Crystal record: Ba2Ag2CSe (P-6m2)

The starting structure is that of BaAgSb (P6_3/mmc), with Sb replaced by equal parts of C and Se in one ordered arrangement.

How was it computed?
Structure relaxed by PBEsol in the program VASP. Relaxed separately: the machine-learned potential PET-MAD-S 1.6.

Computing times, on virtual CPUs of a shared server
Method | k-points | One run
PBEsol (VASP) | 10×10×4 | 2.4 min on 1 CPU
TPSS (VASP) | 10×10×4 | 7.2 min on 2 CPUs
PET-MAD-S 1.6 | n/a | under 1 s on 1 CPU
One run is the wall time to compute the 6-atom cell from scratch, at fixed geometry with those k-points, plus any analysis of its bands, orbitals and charges, which differs between methods.

A machine-learned potential finds that this structure, once disturbed, distorts and gains at least 105 meV per atom. The density of states is a broadened average over interpolated bands, and can be 20% or more from the value at the Fermi level itself. The orbitals' densities at the program's own Fermi level add up to more than the PBEsol density of states. Two such values in three are over 10% too low, and some by half. The formation energy's elemental references include diamond-cubic C. The k-mesh alone can make changes of about 3% in the density of states, so its trend here is hardly resolved.

Where are the atoms?
The crystal is hexagonal (P-6m2). Its primitive cell in JSON:
{"lattice_angstrom": [[4.3549, 0.0, 0.0], [-2.1775, 3.7715, 0.0], [0.0, 0.0, 8.896]], "species": ["C", "Se", "Ag", "Ag", "Ba", "Ba"], "fractional": [[0.6667, 0.3333, 0.0], [0.3333, 0.6667, 0.5], [0.6667, 0.3333, 0.5], [0.3333, 0.6667, 0.0], [0.0, 0.0, 0.7896], [0.0, 0.0, 0.2104]]}

What does the calculation predict?
Property | PBEsol | PET-MAD-S 1.6
Formation energy (eV/atom) | −0.068 | −0.178
Volume per atom (Å³) | 24.35 | 25.55
Bulk modulus (GPa) | n/a | 41
Density of states at E_F (states/eV per atom) | 0.10 | n/a
Highest phonon at Γ (cm⁻¹) | n/a | 199

It has no band gap in PBEsol.

What is known of its stability?
At 0 K, local-orbital PBE in the program SIESTA finds almost no stiffness against one strain.